Tetragonal Li2La2Mn3O10 from first principles

The starting structure is that of Li2La2Ti3O10 (I4/mmm), with Ti replaced by Mn.

Method
VASP relaxed the atoms and the lattice in PBE+U, with PBE PAW potentials (Li_sv, O, Mn_pv, La), a 520 eV cutoff, Gaussian smearing of 0.05 eV, U = 3.9 eV on Mn d and 6×6×6 k-points along the computed cell's own vectors. r2SCAN was run once at that geometry, with no U, from the same starting spins. The spins are collinear and spin–orbit coupling is left out, so no moment has an orbital part. An atom's moment is the part within a sphere round it, so the atoms' moments needn't add up to the cell's. In a test, such moments on V to Ni lay typically 0.2 to 0.4 μB from measured ordered moments. In a test, a search of spin orders like the one below ended with antiparallel spins for three in four known antiferromagnets, and with parallel ones for seven in eight ferromagnets.

Computing times, on virtual CPUs of a shared server
Method | k-points | Work | Runs | Total CPU time
PBE+U (VASP) | 6×6×6 | 1 cell of 17 atoms, relaxed | 5 | 3.6 h
r2SCAN (VASP) | 6×6×6 | 1 cell of 17 atoms, fixed geometry | 1 | 53 min
A total includes any relaxation, mostly from another method's geometry, and further runs for band edges, spin states, other properties or references, whose cells and meshes can differ.

In a metal, r2SCAN tends to overstate moments. The PBE+U formation energy is against the pure elements, each relaxed by the same method but with no U on Mn. It includes the fitted corrections of Wang et al. (2021) that the Materials Project uses: −0.687 eV for each O and −1.668 eV for each Mn. In a test on known compounds, such values lay typically 0.05 eV per atom from measured enthalpies, and over 0.18 in one case of ten. It doesn't show whether the crystal is stable against other compounds.

Results
Net spin moment of the 17-atom cell: PBE+U gives 9.00 μB, r2SCAN gives 9.00 μB
Formation energy: PBE+U gives −2.543 eV/atom
Volume: PBE+U gives 11.17 Å³ per atom

In PBE+U the state given has parallel spins, and no gap or one of under 0.1 eV. Its spins started with sizes of 5 μB on Mn. The crystal was first relaxed from a start with parallel spins, and two other patterns of signs were then tried at that geometry. The first state is the one given. The nearest other had antiparallel spins that don't cancel, with a net moment of 2.73 μB for this cell, and lay 3 meV per atom of Mn above it. So small a difference leaves the true order open. The relaxation kept the symmetry of the atoms and their starting spins. Any distortions of under 0.02 Å were then averaged out.

Structure
The crystal is tetragonal, I4/mmm (No. 139), with a = 3.820 Å, c = 26.022 Å. These and the sites are of the conventional cell, and the computed one has 17 atoms.

Element | Site | Position | Spin moment in PBE+U (μB) | Spin moment in r2SCAN (μB)
Li | 4d | 0, 1/2, 1/4 | 0.00 | 0.00
O | 8g | 0, 1/2, 0.1438 | −0.07 | 0.00
O | 4e | 0, 0, 0.2251 | −0.06 | 0.06
O | 4c | 0, 1/2, 0 | −0.02 | 0.04
O | 4e | 0, 0, 0.0732 | −0.04 | 0.02
Mn | 4e | 0, 0, 0.1569 | 3.08 | 2.82
Mn | 2a | 0, 0, 0 | 3.12 | 2.84
La | 4e | 0, 0, 0.4201 | 0.02 | 0.02